Relaxed structures: Ti8Mo2NiPt

In Ti8Mo2NiPt, every Pt atom was replaced by Co, Cu or Pd. Each began in the structure of Ti8Mo2NiPt, and the atoms and the lattice relaxed within its symmetry.

Ti8Mo2CoNi (I4/mmm), relaxed in PBEsol:
{"group": "I4/mmm", "cell": {"a": 4.355, "c": 18.782}, "sites": [["Co", "2b", 0, 0, 0.5], ["Mo", "4d", 0, 0.5, 0.25], ["Ni", "2a", 0, 0, 0], ["Ti", "4e", 0, 0, 0.169], ["Ti", "4e", 0, 0, 0.3312], ["Ti", "8g", 0, 0.5, 0.0754]]}

Ti8Mo2CoNi (I4/mmm), relaxed in r2SCAN+rVV10:
{"group": "I4/mmm", "cell": {"a": 4.38, "c": 18.923}, "sites": [["Co", "2b", 0, 0, 0.5], ["Mo", "4d", 0, 0.5, 0.25], ["Ni", "2a", 0, 0, 0], ["Ti", "4e", 0, 0, 0.1694], ["Ti", "4e", 0, 0, 0.3308], ["Ti", "8g", 0, 0.5, 0.0752]]}

Ti8Mo2CuNi (I4/mmm), relaxed in PBEsol:
{"group": "I4/mmm", "cell": {"a": 4.384, "c": 18.805}, "sites": [["Cu", "2b", 0, 0, 0.5], ["Mo", "4d", 0, 0.5, 0.25], ["Ni", "2a", 0, 0, 0], ["Ti", "4e", 0, 0, 0.1689], ["Ti", "4e", 0, 0, 0.3307], ["Ti", "8g", 0, 0.5, 0.0782]]}

Ti8Mo2CuNi (I4/mmm), relaxed in r2SCAN+rVV10:
{"group": "I4/mmm", "cell": {"a": 4.412, "c": 18.915}, "sites": [["Cu", "2b", 0, 0, 0.5], ["Mo", "4d", 0, 0.5, 0.25], ["Ni", "2a", 0, 0, 0], ["Ti", "4e", 0, 0, 0.1692], ["Ti", "4e", 0, 0, 0.3303], ["Ti", "8g", 0, 0.5, 0.0777]]}

Ti8Mo2NiPd (I4/mmm), relaxed in PBEsol:
{"group": "I4/mmm", "cell": {"a": 4.405, "c": 18.872}, "sites": [["Mo", "4d", 0, 0.5, 0.25], ["Ni", "2a", 0, 0, 0], ["Pd", "2b", 0, 0, 0.5], ["Ti", "4e", 0, 0, 0.1698], ["Ti", "4e", 0, 0, 0.3299], ["Ti", "8g", 0, 0.5, 0.0798]]}

Ti8Mo2NiPd (I4/mmm), relaxed in r2SCAN+rVV10:
{"group": "I4/mmm", "cell": {"a": 4.429, "c": 19.01}, "sites": [["Mo", "4d", 0, 0.5, 0.25], ["Ni", "2a", 0, 0, 0], ["Pd", "2b", 0, 0, 0.5], ["Ti", "4e", 0, 0, 0.17], ["Ti", "4e", 0, 0, 0.3295], ["Ti", "8g", 0, 0.5, 0.0794]]}
